Relaxed structures: TiPdSi

In TiPdSi, one Ti atom in 9 was replaced by Mn, Zr or Ta. All runs used one cell of 27 atoms, in which the atoms and the lattice relaxed.

TiPdSi (P-62m), relaxed in r2SCAN+rVV10:
{"group": "P-62m", "cell": {"a": 6.396, "c": 3.72}, "sites": [["Pd", "3g", 0, 0.7434, 0.5], ["Si", "1a", 0, 0, 0], ["Si", "2d", "1/3", "2/3", 0.5], ["Ti", "3f", 0, 0.415, 0]]}

Mn substituting for Ti in TiPdSi (P-62m), 1 in 9, spin-polarized, relaxed in r2SCAN:
27
Lattice="-6.3969 0 -3.7243 3.2004 5.5647 -3.7277 3.2004 -5.5647 -3.7277" pbc="T T T"
Ti -1.322 -2.315 -7.45
Si 6.369 0 -7.463
Ti -1.322 2.315 -7.45
Si -0.002 0 -7.447
Ti 2.663 0 -7.449
Pd -2.37 -4.15 -5.609
Si 0.007 -3.705 -5.591
Si -3.191 -1.863 -5.589
Si 3.206 -1.86 -5.589
Pd 0.829 -1.423 -5.588
Pd -1.654 0 -5.572
Pd 4.762 0 -5.578
Pd 0.829 1.423 -5.588
Si -3.191 1.863 -5.589
Si 3.206 1.86 -5.589
Si 0.007 3.705 -5.591
Pd -2.37 4.15 -5.609
Ti 1.864 -3.244 -3.724
Ti -1.329 -2.313 -3.731
Mn -3.761 0 -3.728
Si 0.018 0 -3.726
Ti 2.663 0 -3.734
Ti -1.329 2.313 -3.731
Ti 1.864 3.244 -3.724
Pd -1.651 0 -1.89
Pd 0.825 -1.419 -1.846
Pd 0.825 1.419 -1.846

Mn substituting for Ti in TiPdSi (P-62m), 1 in 9, spin-polarized, relaxed in PBEsol:
27
Lattice="-6.37 0 -3.6878 3.1859 5.5196 -3.6894 3.1859 -5.5196 -3.6894" pbc="T T T"
Ti -1.335 -2.295 -7.368
Si -0.018 0 -7.364
Ti 2.645 0 -7.377
Ti -1.335 2.295 -7.368
Si -0.001 -3.709 -5.562
Si -0.001 3.709 -5.562
Pd -2.376 -4.102 -5.535
Si -3.193 -1.816 -5.507
Si 3.19 -1.836 -5.534
Pd 0.815 -1.428 -5.537
Pd -1.636 0 -5.502
Pd 4.754 0 -5.534
Pd 0.815 1.428 -5.537
Si -3.193 1.816 -5.507
Si 3.19 1.836 -5.534
Pd -2.376 4.102 -5.535
Ti 1.859 -3.228 -3.691
Ti -1.301 -2.297 -3.696
Si -6.338 0 -3.691
Mn -3.762 0 -3.687
Si 0.028 0 -3.695
Ti 2.652 0 -3.7
Ti -1.301 2.297 -3.696
Ti 1.859 3.228 -3.691
Pd -1.622 0 -1.869
Pd 0.815 -1.412 -1.837
Pd 0.815 1.412 -1.837

Mn substituting for Ti in TiPdSi (P-62m), 1 in 9, spin-polarized, relaxed in r2SCAN+rVV10:
27
Lattice="-6.3829 0 -3.7141 3.1931 5.5489 -3.717 3.1931 -5.5489 -3.717" pbc="T T T"
Ti -1.321 -2.306 -7.429
Si 0.002 0 -7.426
Ti 2.659 0 -7.426
Si 6.358 0 -7.441
Ti -1.321 2.306 -7.429
Pd -2.365 -4.139 -5.593
Si 0.007 -3.698 -5.579
Si -3.186 -1.855 -5.57
Si 3.198 -1.853 -5.571
Pd 0.826 -1.42 -5.572
Pd -1.648 0 -5.557
Pd 4.754 0 -5.561
Pd 0.826 1.42 -5.572
Si -3.186 1.855 -5.57
Si 3.198 1.853 -5.571
Si 0.007 3.698 -5.579
Pd -2.365 4.139 -5.593
Ti 1.858 -3.236 -3.713
Ti -1.324 -2.309 -3.721
Mn -3.754 0 -3.723
Si 0.016 0 -3.716
Ti 2.655 0 -3.721
Ti -1.324 2.309 -3.721
Ti 1.858 3.236 -3.713
Pd -1.645 0 -1.885
Pd 0.822 -1.415 -1.841
Pd 0.822 1.415 -1.841

Mn substituting for Ti in TiPdSi (P-62m), 1 in 9, spin-polarized, relaxed in HSE06:
27
Lattice="-6.3871 0 -3.7124 3.1956 5.5698 -3.716 3.1956 -5.5698 -3.716" pbc="T T T"
Ti -1.318 -2.323 -7.434
Si 0.027 0 -7.432
Ti 2.676 0 -7.43
Si 6.323 0 -7.442
Ti -1.318 2.323 -7.434
Pd -2.357 -4.155 -5.603
Si 0.014 -3.692 -5.558
Si -3.181 -1.88 -5.587
Si 3.196 -1.854 -5.565
Pd 0.826 -1.419 -5.573
Pd -1.645 0 -5.554
Pd 0.826 1.419 -5.573
Si -3.181 1.88 -5.587
Si 3.196 1.854 -5.565
Si 0.014 3.692 -5.558
Pd -2.357 4.155 -5.603
Pd 4.757 0 -5.546
Ti 1.853 -3.236 -3.706
Ti -1.344 -2.331 -3.718
Mn -3.751 0 -3.727
Si 0.034 0 -3.71
Ti 2.656 0 -3.703
Ti -1.344 2.331 -3.718
Ti 1.853 3.236 -3.706
Pd -1.652 0 -1.899
Pd 0.818 -1.428 -1.831
Pd 0.818 1.428 -1.831

Zr substituting for Ti in TiPdSi (P-62m), 1 in 9, relaxed in r2SCAN:
27
Lattice="-6.4231 0 -3.7524 3.2115 5.5845 -3.7524 3.2115 -5.5845 -3.7524" pbc="T T T"
Ti -1.313 -2.313 -7.52
Si 0.027 0 -7.511
Ti 2.678 0 -7.501
Si 6.347 0 -7.494
Ti -1.313 2.313 -7.52
Si -3.196 -1.896 -5.674
Pd -1.639 0 -5.682
Si -3.196 1.896 -5.674
Pd -2.381 -4.158 -5.623
Si 0.009 -3.681 -5.592
Si 3.212 -1.863 -5.621
Pd 0.833 -1.416 -5.619
Pd 4.762 0 -5.603
Pd 0.833 1.416 -5.619
Si 3.212 1.863 -5.621
Si 0.009 3.681 -5.592
Pd -2.381 4.158 -5.623
Zr -3.747 0 -3.763
Si -0.046 0 -3.753
Ti 1.882 -3.265 -3.748
Ti -1.339 -2.328 -3.742
Ti 2.646 0 -3.747
Ti -1.339 2.328 -3.742
Ti 1.882 3.265 -3.748
Pd 0.817 -1.437 -1.891
Pd 0.817 1.437 -1.891
Pd -1.654 0 -1.849

Zr substituting for Ti in TiPdSi (P-62m), 1 in 9, relaxed in PBEsol:
27
Lattice="-6.3943 0 -3.7194 3.1972 5.5585 -3.7195 3.1972 -5.5585 -3.7195" pbc="T T T"
Ti -1.309 -2.304 -7.454
Ti -1.309 2.304 -7.454
Si 0.023 0 -7.445
Ti 2.662 0 -7.436
Si 6.329 0 -7.43
Pd -2.374 -4.141 -5.574
Si -3.182 -1.885 -5.622
Si 3.198 -1.854 -5.574
Pd 0.827 -1.407 -5.569
Pd -1.627 0 -5.63
Pd 4.747 0 -5.558
Pd 0.827 1.407 -5.569
Si -3.182 1.885 -5.622
Si 3.198 1.854 -5.574
Pd -2.374 4.141 -5.574
Si 0.009 -3.665 -5.543
Si 0.009 3.665 -5.543
Ti 1.875 -3.249 -3.716
Ti -1.334 -2.316 -3.709
Zr -3.731 0 -3.728
Si -0.043 0 -3.719
Ti 2.637 0 -3.716
Ti -1.334 2.316 -3.709
Ti 1.875 3.249 -3.716
Pd 0.811 -1.426 -1.875
Pd 0.811 1.426 -1.875
Pd -1.64 0 -1.83

Zr substituting for Ti in TiPdSi (P-62m), 1 in 9, relaxed in r2SCAN+rVV10:
27
Lattice="-6.4078 0 -3.7398 3.2039 5.572 -3.7397 3.2039 -5.572 -3.7397" pbc="T T T"
Ti -1.309 -2.308 -7.496
Si 0.028 0 -7.486
Ti 2.672 0 -7.475
Si 6.335 0 -7.469
Ti -1.309 2.308 -7.496
Si -3.188 -1.892 -5.656
Pd -1.634 0 -5.666
Si -3.188 1.892 -5.656
Pd -2.376 -4.15 -5.605
Si 0.009 -3.672 -5.572
Si 3.205 -1.859 -5.602
Pd 0.83 -1.411 -5.598
Pd 4.753 0 -5.584
Pd 0.83 1.411 -5.598
Si 3.205 1.859 -5.602
Si 0.009 3.672 -5.572
Pd -2.376 4.15 -5.605
Zr -3.736 0 -3.751
Ti 1.878 -3.259 -3.735
Ti -1.337 -2.322 -3.729
Si -0.05 0 -3.74
Ti 2.638 0 -3.735
Ti -1.337 2.322 -3.729
Ti 1.878 3.259 -3.735
Pd 0.814 -1.432 -1.885
Pd 0.814 1.432 -1.885
Pd -1.649 0 -1.84

Zr substituting for Ti in TiPdSi (P-62m), 1 in 9, relaxed in HSE06:
27
Lattice="-6.4171 0 -3.7283 3.2086 5.5802 -3.7284 3.2086 -5.5802 -3.7284" pbc="T T T"
Ti -1.311 -2.31 -7.472
Si 0.025 0 -7.463
Ti 2.675 0 -7.455
Ti -1.311 2.31 -7.472
Si 6.333 0 -7.445
Pd -2.373 -4.152 -5.585
Si 0.011 -3.673 -5.558
Si -3.193 -1.899 -5.638
Si 3.209 -1.863 -5.585
Pd 0.838 -1.416 -5.584
Pd -1.647 0 -5.648
Pd 4.748 0 -5.565
Pd 0.838 1.416 -5.584
Si -3.193 1.899 -5.638
Si 3.209 1.863 -5.585
Si 0.011 3.673 -5.558
Pd -2.373 4.152 -5.585
Ti 1.88 -3.265 -3.725
Ti -1.333 -2.323 -3.718
Zr -3.749 0 -3.74
Si -0.049 0 -3.727
Ti 2.646 0 -3.722
Ti -1.333 2.323 -3.718
Ti 1.88 3.265 -3.725
Pd 0.821 -1.44 -1.876
Pd 0.821 1.44 -1.876
Pd -1.662 0 -1.837

Ta substituting for Ti in TiPdSi (P-62m), 1 in 9, relaxed in r2SCAN:
27
Lattice="-6.4217 0 -3.7364 3.2106 5.5432 -3.736 3.2106 -5.5432 -3.736" pbc="T T T"
Ti -1.337 -2.303 -7.476
Si -0.006 0 -7.474
Ti 2.66 0 -7.486
Ti -1.337 2.303 -7.476
Pd -2.4 -4.102 -5.589
Si -0.008 -3.698 -5.597
Si -3.213 -1.837 -5.607
Si 3.208 -1.838 -5.608
Pd 0.824 -1.432 -5.609
Pd -1.631 0 -5.613
Pd 4.774 0 -5.61
Pd 0.824 1.432 -5.609
Si -3.213 1.837 -5.607
Si 3.208 1.838 -5.608
Si -0.008 3.698 -5.597
Pd -2.4 4.102 -5.589
Ti 1.879 -3.243 -3.74
Ti -1.332 -2.287 -3.729
Si -6.395 0 -3.731
Ta -3.764 0 -3.73
Si 0.013 0 -3.739
Ti 2.67 0 -3.729
Ti -1.332 2.287 -3.729
Ti 1.879 3.243 -3.74
Pd 0.819 -1.437 -1.879
Pd -1.631 0 -1.855
Pd 0.819 1.437 -1.879

Ta substituting for Ti in TiPdSi (P-62m), 1 in 9, relaxed in PBEsol:
27
Lattice="-6.3963 0 -3.7021 3.1979 5.5234 -3.7017 3.1979 -5.5234 -3.7017" pbc="T T T"
Ti -1.33 -2.297 -7.409
Si -0.005 0 -7.405
Ti 2.65 0 -7.415
Ti -1.33 2.297 -7.409
Si -3.198 -1.834 -5.56
Si 3.195 -1.833 -5.555
Pd 0.82 -1.421 -5.559
Pd -1.622 0 -5.561
Pd 4.758 0 -5.556
Pd 0.82 1.421 -5.559
Si -3.198 1.834 -5.56
Si 3.195 1.833 -5.555
Pd -2.39 -4.093 -5.538
Si -0.006 -3.682 -5.543
Si -0.006 3.682 -5.543
Pd -2.39 4.093 -5.538
Ti 1.869 -3.232 -3.705
Ti -1.326 -2.281 -3.694
Si -6.379 0 -3.697
Ta -3.748 0 -3.697
Si 0.012 0 -3.705
Ti 2.658 0 -3.696
Ti -1.326 2.281 -3.694
Ti 1.869 3.232 -3.705
Pd 0.815 -1.427 -1.861
Pd 0.815 1.427 -1.861
Pd -1.624 0 -1.84

Ta substituting for Ti in TiPdSi (P-62m), 1 in 9, relaxed in r2SCAN+rVV10:
27
Lattice="-6.407 0 -3.7249 3.2032 5.5306 -3.7245 3.2032 -5.5306 -3.7245" pbc="T T T"
Ti -1.336 -2.296 -7.453
Si -0.006 0 -7.451
Ti 2.653 0 -7.464
Ti -1.336 2.296 -7.453
Pd -2.395 -4.094 -5.571
Si -0.007 -3.689 -5.58
Si -3.205 -1.833 -5.589
Si 3.201 -1.834 -5.591
Pd 0.822 -1.427 -5.593
Pd -1.626 0 -5.595
Pd 4.765 0 -5.593
Pd 0.822 1.427 -5.593
Si -3.205 1.833 -5.589
Si 3.201 1.834 -5.591
Si -0.007 3.689 -5.58
Pd -2.395 4.094 -5.571
Ti 1.875 -3.235 -3.728
Ti -1.328 -2.282 -3.717
Si -6.382 0 -3.72
Ta -3.754 0 -3.718
Si 0.014 0 -3.728
Ti 2.664 0 -3.717
Ti -1.328 2.282 -3.717
Ti 1.875 3.235 -3.728
Pd 0.817 -1.433 -1.873
Pd 0.817 1.433 -1.873
Pd -1.626 0 -1.848

Ta substituting for Ti in TiPdSi (P-62m), 1 in 9, relaxed in HSE06:
27
Lattice="-6.4103 0 -3.7168 3.2048 5.5378 -3.7161 3.2048 -5.5378 -3.7161" pbc="T T T"
Ti -1.326 -2.301 -7.438
Si -0.006 0 -7.436
Ti 2.658 0 -7.445
Ti -1.326 2.301 -7.438
Pd -2.395 -4.091 -5.561
Si -0.008 -3.695 -5.563
Si -3.204 -1.834 -5.582
Si 3.202 -1.835 -5.576
Pd 0.825 -1.437 -5.578
Pd -1.632 0 -5.59
Pd 4.76 0 -5.577
Pd 0.825 1.437 -5.578
Si -3.204 1.834 -5.582
Si 3.202 1.835 -5.576
Si -0.008 3.695 -5.563
Pd -2.395 4.091 -5.561
Ti 1.875 -3.238 -3.718
Ti -1.331 -2.284 -3.708
Si -6.388 0 -3.713
Ta -3.761 0 -3.711
Si 0.005 0 -3.719
Ti 2.662 0 -3.708
Ti -1.331 2.284 -3.708
Ti 1.875 3.238 -3.718
Pd 0.82 -1.444 -1.871
Pd 0.82 1.444 -1.871
Pd -1.633 0 -1.844
